In4SiGeS2Te4 (Amm2)

In4SiGeS2Te4 was derived from In2GeSTe2 (I4mm; itself made from InTe by substitution) by replacing 50% of the Ge by Si in an ordered pattern.

Structure relaxed by PBEsol in the program VASP.

Computing times, on virtual CPUs of a shared AMD EPYC server
Method | k-points | One run
PBEsol (VASP) | 5×5×5 | not given
TM (VASP) | 5×5×5 | not given
r2SCAN (GPAW) | 5×5×5 | 16 min on 8 CPUs
One run is the wall time to compute the 12-atom cell from scratch, at fixed geometry with those k-points, plus any analysis of its bands, orbitals and charges, which differs between methods.

The formation energy's elemental references include the S8 molecule. The density of states is a broadened average over interpolated bands, and can be 20% or more from the value at the Fermi level itself. The k-mesh alone changes the proportions of a cell here by 3.4%, so axial ratios and single lattice constants are uncertain by about that much.

Method | Formation energy (eV/atom) | Volume per atom (Å³) | Density of states within 0.4 eV of E_F (states/eV per atom)
PBEsol | −0.194 | 25.65 | 0.40

It has no band gap in PBEsol, and the states at the Fermi level are mainly Te p and In s. The machine-learned potential MACE-MPA-0 has no result, as it relaxes the crystal to another structure.

data_In4SiGeS2Te4
_symmetry_space_group_name_H-M 'Amm2'
_symmetry_Int_Tables_number 38
_cell_length_a 5.911
_cell_length_b 5.906
_cell_length_c 17.634
_cell_angle_alpha 90
_cell_angle_beta 90
_cell_angle_gamma 90
loop_
_atom_site_label
_atom_site_fract_x
_atom_site_fract_y
_atom_site_fract_z
S1 0.5 0 0.6604
S2 0 0 0.1528
Si1 0 0 0.0219
Ge1 0.5 0 0.5176
In1 0 0 0.6674
In2 0.5 0 0.165
In3 0.5 0 0.8183
In4 0 0 0.3228
Te1 0 0 0.8384
Te2 0.5 0 0.3348
Te3 0 0 0.501
Te4 0.5 0 0.9996